Relaxed structures: Be2Cr

One point defect at a time was put into Be2Cr: Be-on-Cr antisite; B interstitial. The perfect cell has 36 atoms. Its lattice was held, and the atoms relaxed.

Be2Cr (P63/mmc), relaxed in PBE (VASP) (doubtful):
{"group": "P6_3/mmc", "cell": {"a": 4.203, "c": 6.893}, "sites": [["Be", "2a", 0, 0, 0], ["Be", "6h", 0.1702, 0.3404, 0.25], ["Cr", "4f", "1/3", "2/3", 0.5622]]}

A neutral Be-on-Cr antisite in Be2Cr (P63/mmc), 36-atom cell, relaxed in PBE (VASP) (doubtful):
{"group": "P31m", "cell": {"a": 7.28, "c": 6.893}, "sites": [["Be", "1a", 0, 0, 0.9423], ["Be", "3c", 0, 0.1626, 0.2492], ["Be", "3c", 0, 0.3322, 0.5036], ["Be", "3c", 0, 0.334, 0.0005], ["Be", "3c", 0, 0.5027, 0.7509], ["Be", "6d", 0.1628, 0.8287, 0.7499], ["Be", "6d", 0.1701, 0.5022, 0.249], ["Cr", "1a", 0, 0, 0.5542], ["Cr", "2b", "1/3", "2/3", 0.5602], ["Cr", "2b", "1/3", "2/3", 0.9355], ["Cr", "3c", 0, 0.658, 0.0664], ["Cr", "3c", 0, 0.6665, 0.4358]]}

A neutral B interstitial in Be2Cr (P63/mmc), 36-atom cell, relaxed in PBE (VASP) (doubtful):
37
Lattice="0 0 -6.8926 6.3046 -3.64 0 0 -7.28 0" pbc="T T T"
Be 0.01 -7.186 -6.882
Cr 2.1 -8.458 -6.451
Cr 6.299 -8.509 -6.468
Cr 4.176 -4.841 -6.459
Be 4.204 -8.531 -5.187
Be 1.084 -6.664 -5.167
Be 3.147 -6.673 -5.191
Be 5.287 -6.66 -5.161
Be 2.103 -4.897 -5.202
Be 1.02 -3.012 -5.164
Be 3.172 -3.023 -5.208
Be 5.224 -3.03 -5.167
Be 0.008 -1.225 -5.081
Cr 6.29 -8.521 -3.942
Cr 4.199 -4.867 -3.876
Cr 2.121 -1.236 -3.87
Be 4.244 -7.315 -3.459
Be 2.16 -3.637 -3.526
Be 0.015 -0.015 -3.447
Cr 2.191 -6.199 -3.102
Cr 0.038 -2.491 -3.016
Cr 4.213 -2.462 -3.037
Be 1.29 -4.692 -2.084
Be 5.27 -7.965 -1.754
Be 6.279 -9.736 -1.747
Be 1.075 -7.9 -1.716
Be 3.142 -7.928 -1.726
Be 4.221 -6.062 -1.742
Be 3.237 -4.272 -1.74
Be 5.254 -4.268 -1.733
Be 2.068 -2.447 -1.732
B 0.541 -3.556 -1.176
Cr 2.142 -6.106 -0.42
Cr 4.183 -2.423 -0.436
Cr 6.211 -5.792 -0.243
Be 4.214 -7.284 -0.002
Be 2.079 -3.658 -0.031
